Relaxed structures: Ti4NbC2N3

The amount of O in Ti4NbC2N3 was varied, by putting it in place of one N atom (site 1 of 3) in cells of 40 and 20 atoms. In each cell the atoms and the lattice relaxed.

Ti4NbC2N3 (R3m), relaxed in PBEsol (VASP):
{"group": "R3m", "cell": {"a": 3.026, "c": 37.041}, "sites": [["C", "3a", 0, 0, 0.0982], ["C", "3a", 0, 0, 0.4988], ["N", "3a", 0, 0, 0.3009], ["N", "3a", 0, 0, 0.6989], ["N", "3a", 0, 0, 0.903], ["Nb", "3a", 0, 0, 0.2], ["Ti", "3a", 0, 0, 0.3994], ["Ti", "3a", 0, 0, 0.6022], ["Ti", "3a", 0, 0, 0.7989], ["Ti", "3a", 0, 0, 0.9997]]}

O substituting for N (site 1 of 3) in Ti4NbC2N3 (R3m), 8.33% O, relaxed in r2SCAN (VASP):
{"group": "R3m", "cell": {"a": 6.109, "c": 37.333}, "sites": [["C", "3a", 0, 0, 0.0981], ["C", "3a", 0, 0, 0.4989], ["C", "9b", 0.0003, 0.5001, 0.4991], ["C", "9b", 0.1673, 0.3347, 0.4312], ["N", "3a", 0, 0, 0.3002], ["N", "3a", 0, 0, 0.9031], ["N", "9b", 0.001, 0.5005, 0.6991], ["N", "9b", 0.0013, 0.5007, 0.3011], ["N", "9b", 0.1674, 0.3348, 0.2363], ["Nb", "3a", 0, 0, 0.2], ["Nb", "9b", 0.0008, 0.5004, 0.1994], ["O", "3a", 0, 0, 0.6981], ["Ti", "3a", 0, 0, 0.3997], ["Ti", "3a", 0, 0, 0.6022], ["Ti", "3a", 0, 0, 0.7989], ["Ti", "3a", 0, 0, 0.9997], ["Ti", "9b", 0.0147, 0.5074, 0.9986], ["Ti", "9b", 0.167, 0.3341, 0.1328], ["Ti", "9b", 0.1687, 0.3374, 0.9357], ["Ti", "9b", 0.1703, 0.3406, 0.7338]]}

O substituting for N (site 1 of 3) in Ti4NbC2N3 (R3m), 8.33% O, relaxed in PBEsol (VASP):
{"group": "R3m", "cell": {"a": 6.062, "c": 36.998}, "sites": [["C", "3a", 0, 0, 0.0983], ["C", "3a", 0, 0, 0.4988], ["C", "9b", 0.0002, 0.5001, 0.499], ["C", "9b", 0.1673, 0.3345, 0.4313], ["N", "3a", 0, 0, 0.3003], ["N", "3a", 0, 0, 0.9031], ["N", "9b", 0.0009, 0.5004, 0.6991], ["N", "9b", 0.0013, 0.5006, 0.3011], ["N", "9b", 0.1673, 0.3346, 0.2362], ["Nb", "3a", 0, 0, 0.2002], ["Nb", "9b", 0.0005, 0.5003, 0.1998], ["O", "3a", 0, 0, 0.6981], ["Ti", "3a", 0, 0, 0.3994], ["Ti", "3a", 0, 0, 0.6022], ["Ti", "3a", 0, 0, 0.7988], ["Ti", "3a", 0, 0, 0.9998], ["Ti", "9b", 0.0138, 0.5069, 0.9988], ["Ti", "9b", 0.167, 0.334, 0.1326], ["Ti", "9b", 0.1684, 0.3367, 0.9357], ["Ti", "9b", 0.1703, 0.3405, 0.7335]]}

O substituting for N (site 1 of 3) in Ti4NbC2N3 (R3m), 16.7% O, relaxed in r2SCAN (VASP):
20
Lattice="3.0577 0 0 -1.5288 -2.648 0 1.5288 0.8827 -24.9052" pbc="T T T"
Ti 0 -1.765 -24.887
N 1.529 -0.883 -23.697
Ti 3.058 0 -22.516
N 0 -1.765 -21.287
Nb 1.529 -0.883 -19.912
C 3.058 0 -18.663
Ti 0 -1.765 -17.446
C 1.529 -0.883 -16.113
Ti 3.058 0 -15.044
O 0 -1.765 -13.656
Ti 1.529 -0.883 -12.311
N 3.058 0 -11.233
Ti 0 -1.765 -10.04
N 1.529 -0.883 -8.805
Nb 3.058 0 -7.439
C 0 -1.765 -6.179
Ti 1.529 -0.883 -4.942
C 3.058 0 -3.654
Ti 0 -1.765 -2.481
N 1.529 -0.883 -1.201

O substituting for N (site 1 of 3) in Ti4NbC2N3 (R3m), 16.7% O, relaxed in PBEsol (VASP):
20
Lattice="3.034 0 0 -1.517 -2.6275 0 1.517 0.8758 -24.6862" pbc="T T T"
Ti 0 -1.752 -24.672
N 1.517 -0.876 -23.489
Ti 3.034 0 -22.315
N 0 -1.752 -21.098
Nb 1.517 -0.876 -19.748
C 3.034 0 -18.493
Ti 0 -1.752 -17.279
C 1.517 -0.876 -15.98
Ti 3.034 0 -14.894
O 0 -1.752 -13.536
Ti 1.517 -0.876 -12.211
N 3.034 0 -11.135
Ti 0 -1.752 -9.951
N 1.517 -0.876 -8.73
Nb 3.034 0 -7.388
C 0 -1.752 -6.121
Ti 1.517 -0.876 -4.893
C 3.034 0 -3.629
Ti 0 -1.752 -2.447
N 1.517 -0.876 -1.195
